Crystal record: Nb4Mn4Ni4Al3Ga (P-43m)

This crystal was derived from NbMnIrAl (F-43m) by replacing Ir by Ni, then replacing 25% of the Al by Ga in an ordered pattern.

Method
The geometry is from r2SCAN (our DFT code, 500 eV cutoff) under symmetry constraints. Single-point runs followed with the hybrid HSE06 (our DFT code). Values from PBEsol (VASP) and the machine-learned potential PET-OMat-S follow a separate relaxation.

Computing times, on virtual CPUs of a shared AMD EPYC server
Method | k-points | One run
r2SCAN (our DFT code) | 5×5×5 | 36 s on 1 CPU
r2SCAN (GPAW) | 5×5×5 | not given
PBEsol (VASP) | 5×5×5 | not given
r2SCAN-L (VASP) | 5×5×5 | not given
HSE06 (our DFT code) | 5×5×5 | 60 s on 6 CPUs
HSE12 (our DFT code) | 5×5×5 | 74 s on 6 CPUs
PET-OMat-S | n/a | under 1 s on 1 CPU
One run is the wall time to compute the 16-atom cell from scratch, at fixed geometry with those k-points, plus any analysis of its bands, orbitals and charges, which differs between methods.

The properties listed below are for a state with no moment on Mn or Ni. The formation energy's elemental references include antiferromagnetic fcc Mn. HSE06 tends to make a metal's bands too wide and its moments too large, so a GGA is often nearer to measurement. The density of states is a broadened average over interpolated bands, and can be 20% or more from the value at the Fermi level itself. The k-mesh alone can make changes of about 3% in the density of states, so its trend here is hardly resolved.

Structure
The crystal is cubic, P-43m (No. 215), with a = 5.950 Å. Its sites are Ga 1b (1/2, 1/2, 1/2); Al 3d (0, 0, 1/2); Mn 4e (0.250, 0.250, 0.750); Nb 1a (0, 0, 0), 3c (0, 1/2, 1/2); Ni 4e (0.249, 0.249, 0.249).

Stability
At 0 K, PET-OMat-S finds no imaginary vibration at the zone centre.

Properties
Property | r2SCAN | HSE06 | PBEsol | PET-OMat-S
Formation energy (eV/atom) | −0.198 | n/a | −0.273 | −0.257
Volume per atom (Å³) | 13.16 | n/a | 12.96 | 13.50
Bulk modulus (GPa) | n/a | n/a | n/a | 184
Density of states within 0.4 eV of E_F (states/eV per atom) | 0.73 | 0.53 | 0.84 | n/a

It has no band gap in r2SCAN, and the states at the Fermi level are mainly Ni d, Nb d and Mn d. It has none in HSE06 or HSE12 either.